Monoclinic Ca2PtAs2 from first principles

The starting structure is a calculated one from the Alexandria database (agm003390591).

Method
We optimised the atoms and lattice with plane-wave r2SCAN in our DFT code, keeping the symmetry. We then ran the hybrid HSE06 (our DFT code) on the result. For comparison we relaxed it with PBEsol (our DFT code) and the machine-learned potential PET-OMat-S.

Computing times, on virtual CPUs of a shared AMD EPYC server
Method | k-points | One run
r2SCAN (our DFT code) | 8×8×3 | 1.8 min on 1 CPU
r2SCAN (VASP) | 8×8×3 | not given
PBEsol (our DFT code) | 8×8×3 | 60 s on 1 CPU
r2SCAN+SOC (our DFT code) | 8×8×3 | 1.9 min on 2 CPUs
r2SCAN-L (VASP) | 8×8×3 | not given
HSE06 (our DFT code) | 8×8×3 | 51 s on 8 CPUs
PET-OMat-S | n/a | under 1 s on 1 CPU
One run is the wall time to compute the 10-atom cell from scratch, at fixed geometry with those k-points, plus any analysis of its bands, orbitals and charges, which differs between methods.

HSE06 tends to make a metal's bands too wide and its moments too large, so a GGA is often nearer to measurement. The density of states is a broadened average over interpolated bands, and can be 20% or more from the value at the Fermi level itself.

Structure
The crystal is monoclinic (C2/m). Its primitive cell in extended XYZ format, in Å:
10
Lattice="5.3131 -2.1812 0.0099 5.3131 2.1812 0.0099 -4.7541 0 9.7024" pbc="T T T"
Ca -0.931 0 3.884
Ca 6.803 0 5.838
Ca -0.955 0 8.349
Ca 6.827 0 1.373
As -3.966 0 8.733
As 9.838 0 0.989
As 2.145 0 3.764
As 3.727 0 5.958
Pt 3.759 0 1.819
Pt 2.113 0 7.904

Properties
Property | r2SCAN | HSE06 | PBEsol | PET-OMat-S
Formation energy (eV/atom) | −1.134 | n/a | −0.997 | −1.000
Volume per atom (Å³) | 22.51 | n/a | 21.94 | 23.05
Bulk modulus (GPa) | n/a | n/a | 65 | 60
Density of states at E_F (states/eV per atom) | 0.28 | 0.20 | 0.31 | n/a
Shear modulus (GPa) | n/a | n/a | 32 | 30
Debye temperature from elasticity (K) | n/a | n/a | 264 | 259
Highest phonon at Γ (cm⁻¹) | n/a | n/a | 264 | 244

It has no band gap in r2SCAN. It has none in HSE06 either.

Stability
At 0 K, PBEsol finds no imaginary vibration at the zone centre.